Relaxed structures: ZrPtS3Te

The amount of As in ZrPtS3Te was varied, by putting it in place of one S atom (site 3 of 3) in cells of 54, 24 and 12 atoms. In each cell the atoms and the lattice relaxed.

ZrPtS3Te (P3m1), relaxed in rev-vdW-DF2 (CP2K):
{"group": "P3m1", "cell": {"a": 3.733, "c": 11.385}, "sites": [["Pt", "1b", "1/3", "2/3", 0.5196], ["S", "1a", 0, 0, 0.8641], ["S", "1c", "2/3", "1/3", 0.1169], ["S", "1c", "2/3", "1/3", 0.6264], ["Te", "1a", 0, 0, 0.3842], ["Zr", "1b", "1/3", "2/3", 0.9889]]}

As substituting for S (site 3 of 3) in ZrPtS3Te (P3m1), 3.7% As, relaxed in r2SCAN+rVV10 (our DFT code):
{"group": "R3m", "cell": {"a": 11.177, "c": 34.375}, "sites": [["As", "3a", 0, 0, 0.3196], ["Pt", "9b", 0.1053, 0.5527, 0.952], ["Pt", "9b", 0.1107, 0.2214, 0.6162], ["Pt", "9b", 0.1108, 0.2216, 0.9509], ["S", "3a", 0, 0, 0.1491], ["S", "3a", 0, 0, 0.4817], ["S", "3a", 0, 0, 0.6514], ["S", "3a", 0, 0, 0.8161], ["S", "3a", 0, 0, 0.9859], ["S", "9b", 0.2216, 0.1108, 0.7331], ["S", "9b", 0.2218, 0.1109, 0.3991], ["S", "9b", 0.222, 0.4441, 0.7331], ["S", "18c", 0.0007, 0.3336, 0.1492], ["S", "18c", 0.0012, 0.3375, 0.3192], ["Te", "9b", 0.2165, 0.1083, 0.5717], ["Te", "9b", 0.2193, 0.1096, 0.2432], ["Te", "9b", 0.2215, 0.1108, 0.9077], ["Zr", "9b", 0.1109, 0.5554, 0.1072], ["Zr", "9b", 0.1109, 0.2219, 0.1071], ["Zr", "9b", 0.111, 0.222, 0.7742]]}

As substituting for S (site 3 of 3) in ZrPtS3Te (P3m1), 3.7% As, relaxed in rVV10 (our DFT code):
{"group": "R3m", "cell": {"a": 11.323, "c": 34.18}, "sites": [["As", "3a", 0, 0, 0.679], ["Pt", "9b", 0.2192, 0.4384, 0.3811], ["Pt", "9b", 0.2213, 0.1107, 0.3835], ["Pt", "9b", 0.2217, 0.1108, 0.049], ["S", "3a", 0, 0, 0.0131], ["S", "3a", 0, 0, 0.1831], ["S", "3a", 0, 0, 0.3473], ["S", "3a", 0, 0, 0.5179], ["S", "3a", 0, 0, 0.8503], ["S", "9b", 0.1106, 0.5553, 0.6007], ["S", "9b", 0.1107, 0.2214, 0.2673], ["S", "9b", 0.1109, 0.2217, 0.6015], ["S", "18c", 0.0003, 0.3342, 0.1835], ["S", "18c", 0.0039, 0.3345, 0.0131], ["Te", "9b", 0.108, 0.2159, 0.4299], ["Te", "9b", 0.1096, 0.2192, 0.7583], ["Te", "9b", 0.1108, 0.2216, 0.0938], ["Zr", "9b", 0.2217, 0.1109, 0.8929], ["Zr", "9b", 0.2219, 0.1109, 0.2258], ["Zr", "9b", 0.222, 0.444, 0.2261]]}

As substituting for S (site 3 of 3) in ZrPtS3Te (P3m1), 8.33% As, relaxed in r2SCAN+rVV10 (our DFT code):
{"group": "P3m1", "cell": {"a": 7.441, "c": 11.484}, "sites": [["As", "1a", 0, 0, 0.628], ["Pt", "1b", "1/3", "2/3", 0.5236], ["Pt", "3d", 0.3412, 0.1706, 0.5237], ["S", "1a", 0, 0, 0.1121], ["S", "1c", "2/3", "1/3", 0.8638], ["S", "3d", 0.0021, 0.5011, 0.1103], ["S", "3d", 0.1653, 0.3306, 0.8614], ["S", "3d", 0.501, 0.0019, 0.6273], ["Te", "1c", "2/3", "1/3", 0.3702], ["Te", "3d", 0.1649, 0.3298, 0.3968], ["Zr", "1b", "1/3", "2/3", 0.9839], ["Zr", "3d", 0.3336, 0.1668, 0.9866]]}

As substituting for S (site 3 of 3) in ZrPtS3Te (P3m1), 8.33% As, relaxed in rVV10 (our DFT code):
{"group": "P3m1", "cell": {"a": 7.518, "c": 11.518}, "sites": [["As", "1a", 0, 0, 0.633], ["Pt", "1b", "1/3", "2/3", 0.523], ["Pt", "3d", 0.3421, 0.1711, 0.5241], ["S", "1a", 0, 0, 0.1137], ["S", "1c", "2/3", "1/3", 0.8633], ["S", "3d", 0.0018, 0.5009, 0.112], ["S", "3d", 0.1654, 0.3308, 0.861], ["S", "3d", 0.5007, 0.0015, 0.63], ["Te", "1c", "2/3", "1/3", 0.3631], ["Te", "3d", 0.1646, 0.3291, 0.392], ["Zr", "1b", "1/3", "2/3", 0.9853], ["Zr", "3d", 0.3335, 0.1667, 0.9871]]}

As substituting for S (site 3 of 3) in ZrPtS3Te (P3m1), 16.7% As, relaxed in r2SCAN+rVV10 (our DFT code):
12
Lattice="3.718 0 0 -1.859 3.2199 0 0 0 23.1316" pbc="T T T"
S 1.859 1.073 1.263
Te 0 0 4.48
Pt 0 2.147 6.12
As 1.859 1.073 7.345
S 0 0 10.019
Zr 0 2.147 11.465
S 1.859 1.073 12.897
Te 0 0 16.037
Pt 0 2.147 17.508
S 1.859 1.073 18.726
S 0 0 21.543
Zr 0 2.147 22.953

As substituting for S (site 3 of 3) in ZrPtS3Te (P3m1), 16.7% As, relaxed in rVV10 (our DFT code):
12
Lattice="3.7629 0 0 -1.8815 3.2588 0 0 0 23.1113" pbc="T T T"
S 1.881 1.086 1.252
Te 0 0 4.385
Pt 0 2.173 6.1
As 1.881 1.086 7.371
S 0 0 10.028
Zr 0 2.173 11.49
S 1.881 1.086 12.934
Te 0 0 15.991
Pt 0 2.173 17.512
S 1.881 1.086 18.758
S 0 0 21.49
Zr 0 2.173 22.91

As substituting for S (site 3 of 3) in ZrPtS3Te (P3m1), 16.7% As, relaxed in rev-vdW-DF2 (CP2K):
12
Lattice="3.7219 0 0 -1.8609 3.2232 0 0 0 23.0402" pbc="T T T"
S 1.861 1.074 1.25
Te 0 0 4.367
Pt 0 2.149 6.099
As 1.861 1.074 7.37
S 0 0 9.971
Zr 0 2.149 11.441
S 1.861 1.074 12.891
Te 0 0 15.939
Pt 0 2.149 17.489
S 1.861 1.074 18.709
S 0 0 21.403
Zr 0 2.149 22.833
